Relaxed structures: CoAg3Al3

In CoAg3Al3, every Co atom was replaced by Ni or Cu. Each began in the structure of CoAg3Al3, and the atoms and the lattice relaxed within its symmetry.

NiAg3Al3 (R3m), relaxed in PBEsol (VASP):
{"group": "R3m", "cell": {"a": 2.854, "c": 45.492}, "sites": [["Ag", "3a", 0, 0, 0.2904], ["Ag", "3a", 0, 0, 0.4248], ["Ag", "3a", 0, 0, 0.5712], ["Al", "3a", 0, 0, 0.0062], ["Al", "3a", 0, 0, 0.1397], ["Al", "3a", 0, 0, 0.8564], ["Ni", "3a", 0, 0, 0.7113]]}

CuAg3Al3 (R3m), relaxed in PBEsol (VASP):
{"group": "R3m", "cell": {"a": 2.867, "c": 45.85}, "sites": [["Ag", "3a", 0, 0, 0.2893], ["Ag", "3a", 0, 0, 0.4261], ["Ag", "3a", 0, 0, 0.5707], ["Al", "3a", 0, 0, 0.0042], ["Al", "3a", 0, 0, 0.1405], ["Al", "3a", 0, 0, 0.8566], ["Cu", "3a", 0, 0, 0.7126]]}
